Computed properties of K2MgGeCl6 (R-3)

This crystal was derived from K2BeGeCl6 (R3) by replacing Be by Mg.

Method
The geometry is from HSE06 (our DFT code, 420 eV cutoff) under symmetry constraints. Values from r2SCAN (our DFT code), r2SCAN+SOC (our DFT code) and the machine-learned potential PET-OMat-S follow a separate relaxation.

Computing times, on virtual CPUs of a shared AMD EPYC server
Method | k-points | One run
HSE06 (our DFT code) | 5×5×5 | 74 s on 4 CPUs
r2SCAN (our DFT code) | 5×5×5 | 58 s on 1 CPU
r2SCAN+SOC (our DFT code) | 5×5×5 | 52 s on 2 CPUs
MS-B86bl (VASP) | 5×5×5 | not given
DD-r2SCANH (our DFT code) | 3×3×3 | 65 s on 2 CPUs
PET-OMat-S | n/a | under 1 s on 1 CPU
One run is the wall time to compute the 10-atom cell from scratch, at fixed geometry with those k-points, plus any analysis of its bands, orbitals and charges, which differs between methods. One run of DD-r2SCANH (our DFT code) leaves out the run for its permittivity.

An atom moved by 1.0 Å as the cell relaxed, so its bonds may not be those that it was built with. The cell's proportions changed by 27% as it relaxed.

Structure
The crystal is trigonal (R-3). Its primitive cell in POSCAR format:
K2MgGeCl6
1.0
3.6218 2.091 5.8085
-3.6218 2.091 5.8085
0 -4.182 5.8085
Mg Cl K Ge
1 6 2 1
Direct
0.7051 0.7051 0.7051
0.3975 0.9449 0.5272
0.9449 0.5272 0.3975
0.5272 0.3975 0.9449
0.4653 0.883 0.0127
0.883 0.0127 0.4653
0.0127 0.4653 0.883
0.9514 0.9514 0.9514
0.4588 0.4588 0.4588
0.2051 0.2051 0.2051

K has 3 Cl at 3.15 Å; Mg has 6 Cl at 2.52 Å; Ge has 6 Cl at 2.66 Å.

Properties
Property | HSE06 | r2SCAN | r2SCAN+SOC | PET-OMat-S
Band gap (eV) | 4.30 | 3.76 | 3.76 | n/a
Formation energy (eV/atom) | −1.671 | −1.805 | −1.804 | −1.745
Volume per atom (Å³) | 26.39 | 26.02 | 26.02 | 26.87
Harmonic-mean hole mass (m_e) | n/a | 2.33 | 2.33 | n/a
Highest TO phonon at Γ (cm⁻¹) | 270 | 275 | n/a | 259

In HSE06 the gap is indirect. The hybrid DD-r2SCANH in our DFT code disagrees on the band gap, giving 5.69 eV.

Stability
At 0 K, HSE06 finds a vibration that is very soft or unstable.